Relaxed structures: Ti5Al2C3

Biaxial strain was applied to Ti5Al2C3 in the (10-10) plane. Positive strain is tensile. Indices refer to the conventional cell of the ordered crystal (R-3m). The atoms and the rest of the lattice relaxed, so that the only stress is the imposed one.

Ti5Al2C3 (R-3m), -1% biaxial strain in the (10-10) plane, relaxed in PBEsol:
{"group": "C2/m", "cell": {"a": 5.298, "b": 3.015, "c": 16.009, "beta": 96.34}, "sites": [["Al", "4i", 0.0932, 0.5, 0.7884], ["C", "2a", 0, 0, 0], ["C", "4i", 0.14, 0, 0.4199], ["Ti", "2d", 0, 0.5, 0.5], ["Ti", "4i", 0.1908, 0.5, 0.0712], ["Ti", "4i", 0.2149, 0, 0.647]]}

Ti5Al2C3 (R-3m), -0.5% biaxial strain in the (10-10) plane, relaxed in PBEsol:
{"group": "C2/m", "cell": {"a": 5.286, "b": 3.03, "c": 16.088, "beta": 96.29}, "sites": [["Al", "4i", 0.0946, 0.5, 0.7883], ["C", "2a", 0, 0, 0], ["C", "4i", 0.1401, 0, 0.4201], ["Ti", "2d", 0, 0.5, 0.5], ["Ti", "4i", 0.1905, 0.5, 0.0709], ["Ti", "4i", 0.2152, 0, 0.6466]]}

Ti5Al2C3 (R-3m), +0.5% biaxial strain in the (10-10) plane, relaxed in PBEsol:
{"group": "C2/m", "cell": {"a": 5.264, "b": 3.061, "c": 16.247, "beta": 96.2}, "sites": [["Al", "4i", 0.0974, 0.5, 0.7882], ["C", "2a", 0, 0, 0], ["C", "4i", 0.1402, 0, 0.4205], ["Ti", "2d", 0, 0.5, 0.5], ["Ti", "4i", 0.1899, 0.5, 0.0704], ["Ti", "4i", 0.2156, 0, 0.6457]]}

Ti5Al2C3 (R-3m), +1% biaxial strain in the (10-10) plane, relaxed in PBEsol:
{"group": "C2/m", "cell": {"a": 5.254, "b": 3.076, "c": 16.326, "beta": 96.15}, "sites": [["Al", "4i", 0.0987, 0.5, 0.7881], ["C", "2a", 0, 0, 0], ["C", "4i", 0.1402, 0, 0.4207], ["Ti", "2d", 0, 0.5, 0.5], ["Ti", "4i", 0.1896, 0.5, 0.0701], ["Ti", "4i", 0.2158, 0, 0.6452]]}

Ti5Al2C3 (R-3m), +1% biaxial strain in the (10-10) plane, other dimensions held, relaxed in PBEsol:
{"group": "C2/m", "cell": {"a": 5.275, "b": 3.076, "c": 16.327, "beta": 96.18}, "sites": [["Al", "4i", 0.0979, 0.5, 0.7881], ["C", "2a", 0, 0, 0], ["C", "4i", 0.1402, 0, 0.4207], ["Ti", "2d", 0, 0.5, 0.5], ["Ti", "4i", 0.1898, 0.5, 0.0701], ["Ti", "4i", 0.2155, 0, 0.6451]]}
